Relaxed structures: Sn5Si3Ge2

In Sn5Si3Ge2, every Sn atom was replaced by Ti, Ta or Pb. Each began in the structure of Sn5Si3Ge2, and the atoms and the lattice relaxed within its symmetry.

Sn5Si3Ge2 (Cm), relaxed in r2SCAN+rVV10:
{"group": "Cm", "cell": {"a": 22.14, "b": 4.233, "c": 6.059, "beta": 105.58}, "sites": [["Ge", "2a", 0.2002, 0, 0.7285], ["Ge", "2a", 0.4951, 0, 0.7272], ["Si", "2a", 0.1973, 0.5, 0.9376], ["Si", "2a", 0.4073, 0, 0.8904], ["Si", "2a", 0.4984, 0.5, 0.5156], ["Sn", "2a", 0.0969, 0.5, 0.0797], ["Sn", "2a", 0.0993, 0, 0.3764], ["Sn", "2a", 0.2963, 0.5, 0.2788], ["Sn", "2a", 0.3013, 0, 0.5761], ["Sn", "2a", 0.4078, 0.5, 0.1397]]}

Sn5Si3Ge2 (Cm), relaxed in HSE03:
{"group": "Cm", "cell": {"a": 22.243, "b": 4.253, "c": 6.082, "beta": 105.6}, "sites": [["Ge", "2a", 0.2002, 0, 0.7283], ["Ge", "2a", 0.4952, 0, 0.7276], ["Si", "2a", 0.1975, 0.5, 0.9387], ["Si", "2a", 0.4072, 0, 0.8905], ["Si", "2a", 0.4983, 0.5, 0.5144], ["Sn", "2a", 0.0971, 0.5, 0.0804], ["Sn", "2a", 0.0992, 0, 0.3758], ["Sn", "2a", 0.2965, 0.5, 0.2797], ["Sn", "2a", 0.3013, 0, 0.5754], ["Sn", "2a", 0.4076, 0.5, 0.1391]]}

Sn5Si3Ge2 (Cm), relaxed in HSE06:
{"group": "Cm", "cell": {"a": 22.208, "b": 4.245, "c": 6.072, "beta": 105.6}, "sites": [["Ge", "2a", 0.2002, 0, 0.7282], ["Ge", "2a", 0.4952, 0, 0.7278], ["Si", "2a", 0.1975, 0.5, 0.9387], ["Si", "2a", 0.4071, 0, 0.8906], ["Si", "2a", 0.4983, 0.5, 0.5144], ["Sn", "2a", 0.0971, 0.5, 0.0805], ["Sn", "2a", 0.0992, 0, 0.3757], ["Sn", "2a", 0.2965, 0.5, 0.2799], ["Sn", "2a", 0.3013, 0, 0.5752], ["Sn", "2a", 0.4075, 0.5, 0.1392]]}

Pb5Si3Ge2 (Cm), relaxed in r2SCAN:
{"group": "Cm", "cell": {"a": 23.174, "b": 4.14, "c": 6.568, "beta": 105.68}, "sites": [["Ge", "2a", 0.2008, 0, 0.742], ["Ge", "2a", 0.4914, 0, 0.7162], ["Pb", "2a", 0.0935, 0.5, 0.0593], ["Pb", "2a", 0.0999, 0, 0.3972], ["Pb", "2a", 0.2964, 0.5, 0.262], ["Pb", "2a", 0.3023, 0, 0.5961], ["Pb", "2a", 0.4122, 0.5, 0.1398], ["Si", "2a", 0.1962, 0.5, 0.9379], ["Si", "2a", 0.4103, 0, 0.8817], ["Si", "2a", 0.4971, 0.5, 0.5179]]}

Pb5Si3Ge2 (Cm), relaxed in PBEsol:
{"group": "Cm", "cell": {"a": 23.07, "b": 4.112, "c": 6.553, "beta": 105.76}, "sites": [["Ge", "2a", 0.2011, 0, 0.743], ["Ge", "2a", 0.4911, 0, 0.7155], ["Pb", "2a", 0.0929, 0.5, 0.0583], ["Pb", "2a", 0.1002, 0, 0.3979], ["Pb", "2a", 0.2966, 0.5, 0.2605], ["Pb", "2a", 0.3022, 0, 0.5959], ["Pb", "2a", 0.4126, 0.5, 0.1407], ["Si", "2a", 0.1958, 0.5, 0.9383], ["Si", "2a", 0.41, 0, 0.8817], ["Si", "2a", 0.4974, 0.5, 0.518]]}

Pb5Si3Ge2 (Cm), relaxed in r2SCAN+rVV10:
{"group": "Cm", "cell": {"a": 23.031, "b": 4.115, "c": 6.542, "beta": 105.66}, "sites": [["Ge", "2a", 0.2009, 0, 0.7425], ["Ge", "2a", 0.4912, 0, 0.7157], ["Pb", "2a", 0.0931, 0.5, 0.0589], ["Pb", "2a", 0.1004, 0, 0.3972], ["Pb", "2a", 0.2964, 0.5, 0.2617], ["Pb", "2a", 0.3022, 0, 0.5956], ["Pb", "2a", 0.4124, 0.5, 0.1406], ["Si", "2a", 0.196, 0.5, 0.938], ["Si", "2a", 0.41, 0, 0.8816], ["Si", "2a", 0.4973, 0.5, 0.5181]]}

Pb5Si3Ge2 (Cm), relaxed in HSE03:
{"group": "Cm", "cell": {"a": 23.198, "b": 4.148, "c": 6.561, "beta": 105.72}, "sites": [["Ge", "2a", 0.2009, 0, 0.7411], ["Ge", "2a", 0.4916, 0, 0.7169], ["Pb", "2a", 0.0937, 0.5, 0.0595], ["Pb", "2a", 0.0998, 0, 0.3969], ["Pb", "2a", 0.2964, 0.5, 0.2621], ["Pb", "2a", 0.3024, 0, 0.5959], ["Pb", "2a", 0.4119, 0.5, 0.1396], ["Si", "2a", 0.1962, 0.5, 0.9382], ["Si", "2a", 0.4101, 0, 0.8828], ["Si", "2a", 0.4971, 0.5, 0.5169]]}

Pb5Si3Ge2 (Cm), relaxed in HSE06:
{"group": "Cm", "cell": {"a": 23.155, "b": 4.141, "c": 6.546, "beta": 105.67}, "sites": [["Ge", "2a", 0.2007, 0, 0.7406], ["Ge", "2a", 0.4916, 0, 0.7174], ["Pb", "2a", 0.0937, 0.5, 0.0596], ["Pb", "2a", 0.0997, 0, 0.3965], ["Pb", "2a", 0.2966, 0.5, 0.2621], ["Pb", "2a", 0.3023, 0, 0.5956], ["Pb", "2a", 0.412, 0.5, 0.14], ["Si", "2a", 0.1963, 0.5, 0.9385], ["Si", "2a", 0.4099, 0, 0.8827], ["Si", "2a", 0.4971, 0.5, 0.5171]]}

Ti5Si3Ge2 (Cm), held on the lattice of Sn5Si3Ge2, relaxed in r2SCAN:
{"group": "Cm", "cell": {"a": 22.223, "b": 4.251, "c": 6.08, "beta": 105.59}, "sites": [["Ge", "2a", 0.2161, 0, 0.1081], ["Ge", "2a", 0.3915, 0, 0.7024], ["Si", "2a", 0.0108, 0, 0.2697], ["Si", "2a", 0.1379, 0.5, 0.0331], ["Si", "2a", 0.4499, 0, 0.2488], ["Ti", "2a", 0.0195, 0.5, 0.9818], ["Ti", "2a", 0.117, 0, 0.2132], ["Ti", "2a", 0.3378, 0, 0.2378], ["Ti", "2a", 0.4009, 0.5, 0.9842], ["Ti", "2a", 0.4186, 0.5, 0.4708]]}

Ti5Si3Ge2 (Cm), held on the lattice of Sn5Si3Ge2, relaxed in PBEsol:
{"group": "Cm", "cell": {"a": 22.151, "b": 4.238, "c": 6.06, "beta": 105.57}, "sites": [["Ge", "2a", 0.2172, 0, 0.108], ["Ge", "2a", 0.3926, 0, 0.7086], ["Si", "2a", 0.0104, 0, 0.2658], ["Si", "2a", 0.1379, 0.5, 0.0258], ["Si", "2a", 0.4497, 0, 0.2497], ["Ti", "2a", 0.019, 0.5, 0.9776], ["Ti", "2a", 0.1151, 0, 0.1964], ["Ti", "2a", 0.3388, 0, 0.2491], ["Ti", "2a", 0.3994, 0.5, 0.9908], ["Ti", "2a", 0.4199, 0.5, 0.4783]]}

Ti5Si3Ge2 (Cm), held on the lattice of Sn5Si3Ge2, relaxed in r2SCAN+rVV10:
{"group": "Cm", "cell": {"a": 22.14, "b": 4.232, "c": 6.06, "beta": 105.58}, "sites": [["Ge", "2a", 0.2154, 0, 0.0914], ["Ge", "2a", 0.3901, 0, 0.7054], ["Si", "2a", 0.0117, 0, 0.275], ["Si", "2a", 0.1379, 0.5, 0.0252], ["Si", "2a", 0.4505, 0, 0.2552], ["Ti", "2a", 0.0194, 0.5, 0.9818], ["Ti", "2a", 0.1179, 0, 0.2147], ["Ti", "2a", 0.3373, 0, 0.2362], ["Ti", "2a", 0.401, 0.5, 0.9882], ["Ti", "2a", 0.4188, 0.5, 0.4769]]}

Ti5Si3Ge2 (Cm), held on the lattice of Sn5Si3Ge2, relaxed in HSE03:
{"group": "Cm", "cell": {"a": 22.242, "b": 4.253, "c": 6.081, "beta": 105.59}, "sites": [["Ge", "2a", 0.2152, 0, 0.1366], ["Ge", "2a", 0.3887, 0, 0.6997], ["Si", "2a", 0.016, 0, 0.3188], ["Si", "2a", 0.1334, 0.5, 0.0056], ["Si", "2a", 0.4534, 0, 0.2657], ["Ti", "2a", 0.0156, 0.5, 0.9654], ["Ti", "2a", 0.108, 0, 0.1567], ["Ti", "2a", 0.3404, 0, 0.2346], ["Ti", "2a", 0.4091, 0.5, 0.9881], ["Ti", "2a", 0.4203, 0.5, 0.4789]]}

Ti5Si3Ge2 (Cm), held on the lattice of Sn5Si3Ge2, relaxed in HSE06:
{"group": "Cm", "cell": {"a": 22.207, "b": 4.246, "c": 6.071, "beta": 105.6}, "sites": [["Ge", "2a", 0.2145, 0, 0.1372], ["Ge", "2a", 0.3885, 0, 0.6986], ["Si", "2a", 0.0169, 0, 0.3268], ["Si", "2a", 0.1331, 0.5, 0.0035], ["Si", "2a", 0.4536, 0, 0.2676], ["Ti", "2a", 0.0151, 0.5, 0.962], ["Ti", "2a", 0.1071, 0, 0.1533], ["Ti", "2a", 0.3405, 0, 0.2349], ["Ti", "2a", 0.4105, 0.5, 0.9867], ["Ti", "2a", 0.4202, 0.5, 0.4795]]}
